Relaxed structures: Sr2Ir

In Sr2Ir, every Ir atom was replaced by Rh, Pd or Au. Each began in the structure of Sr2Ir, and the atoms and the lattice relaxed within its symmetry.

Sr2Ir (Fm-3m), relaxed in N12 (VASP):
{"group": "Fm-3m", "cell": {"a": 7.199}, "sites": [["Ir", "4a", 0, 0, 0], ["Sr", "8c", 0.25, 0.25, 0.25]]}

Sr2Ir (Fm-3m), relaxed in LDA (VASP):
{"group": "Fm-3m", "cell": {"a": 7.045}, "sites": [["Ir", "4a", 0, 0, 0], ["Sr", "8c", 0.25, 0.25, 0.25]]}

Sr2Rh (Fm-3m), relaxed in N12 (VASP):
{"group": "Fm-3m", "cell": {"a": 7.28}, "sites": [["Rh", "4a", 0, 0, 0], ["Sr", "8c", 0.25, 0.25, 0.25]]}

Sr2Rh (Fm-3m), relaxed in LDA (SIESTA):
{"group": "Fm-3m", "cell": {"a": 6.992}, "sites": [["Rh", "4a", 0, 0, 0], ["Sr", "8c", 0.25, 0.25, 0.25]]}

Sr2Pd (Fm-3m), relaxed in r2SCAN (VASP):
{"group": "Fm-3m", "cell": {"a": 7.463}, "sites": [["Pd", "4a", 0, 0, 0], ["Sr", "8c", 0.25, 0.25, 0.25]]}

Sr2Pd (Fm-3m), relaxed in N12 (VASP):
{"group": "Fm-3m", "cell": {"a": 7.442}, "sites": [["Pd", "4a", 0, 0, 0], ["Sr", "8c", 0.25, 0.25, 0.25]]}

Sr2Pd (Fm-3m), relaxed in LDA (SIESTA):
{"group": "Fm-3m", "cell": {"a": 7.173}, "sites": [["Pd", "4a", 0, 0, 0], ["Sr", "8c", 0.25, 0.25, 0.25]]}

Sr2Au (Fm-3m), relaxed in PBEsol (Quantum ESPRESSO):
{"group": "Fm-3m", "cell": {"a": 7.538}, "sites": [["Au", "4a", 0, 0, 0], ["Sr", "8c", 0.25, 0.25, 0.25]]}

Sr2Au (Fm-3m), relaxed in N12 (VASP):
{"group": "Fm-3m", "cell": {"a": 7.665}, "sites": [["Au", "4a", 0, 0, 0], ["Sr", "8c", 0.25, 0.25, 0.25]]}

Sr2Au (Fm-3m), relaxed in LDA (VASP):
{"group": "Fm-3m", "cell": {"a": 7.423}, "sites": [["Au", "4a", 0, 0, 0], ["Sr", "8c", 0.25, 0.25, 0.25]]}

Sr2Au (Fm-3m), held on the lattice of Sr2Ir, relaxed in r2SCAN (VASP):
{"group": "Fm-3m", "cell": {"a": 7.225}, "sites": [["Au", "4a", 0, 0, 0], ["Sr", "8c", 0.25, 0.25, 0.25]]}

Sr2Au (Fm-3m), held on the lattice of Sr2Ir, relaxed in PBEsol (Quantum ESPRESSO):
{"group": "Fm-3m", "cell": {"a": 7.126}, "sites": [["Au", "4a", 0, 0, 0], ["Sr", "8c", 0.25, 0.25, 0.25]]}

Sr2Au (Fm-3m), held on the lattice of Sr2Ir, relaxed in N12 (VASP):
{"group": "Fm-3m", "cell": {"a": 7.199}, "sites": [["Au", "4a", 0, 0, 0], ["Sr", "8c", 0.25, 0.25, 0.25]]}

Sr2Au (Fm-3m), held on the lattice of Sr2Ir, relaxed in LDA (SIESTA):
{"group": "Fm-3m", "cell": {"a": 6.963}, "sites": [["Au", "4a", 0, 0, 0], ["Sr", "8c", 0.25, 0.25, 0.25]]}
